Relaxed structures: FeNi4

Superlattices of FeNi4 and FeCo4 were built with (001) interfaces. Each has n planes of Ni and then n of Co, and n was varied. Each stands free: its atoms and lattice relaxed, so the two kinds of layer share one in-plane lattice. The two pure crystals are given unstrained, in the same structure.

FeCo4 (I4/m), spin-polarized, relaxed in PBEsol (VASP):
{"group": "I4/m", "cell": {"a": 5.507, "c": 3.479}, "sites": [["Co", "8h", 0.0971, 0.6977, 0.5], ["Fe", "2a", 0, 0, 0]]}
